Relaxed structures: Sn

Hydrostatic pressure was applied to Sn. The atoms and the lattice relaxed at each pressure.

Sn (I41/amd), at 1 GPa, relaxed in PBEsol (Quantum ESPRESSO):
{"group": "I4_1/amd", "origin": 2, "cell": {"a": 5.778, "c": 3.153}, "sites": [["Sn", "4a", 0, 0.25, 0.875]]}

Sn (I41/amd), at 2 GPa, relaxed in PBEsol (Quantum ESPRESSO):
{"group": "I4_1/amd", "origin": 2, "cell": {"a": 5.75, "c": 3.134}, "sites": [["Sn", "4a", 0, 0.25, 0.875]]}

Sn (I41/amd), at 3 GPa, relaxed in PBEsol (Quantum ESPRESSO):
{"group": "I4_1/amd", "origin": 2, "cell": {"a": 5.724, "c": 3.118}, "sites": [["Sn", "4a", 0, 0.25, 0.875]]}

Sn (I41/amd), at 3 GPa, relaxed in r2SCAN (VASP):
{"group": "I4_1/amd", "origin": 2, "cell": {"a": 5.77, "c": 3.151}, "sites": [["Sn", "4a", 0, 0.25, 0.875]]}
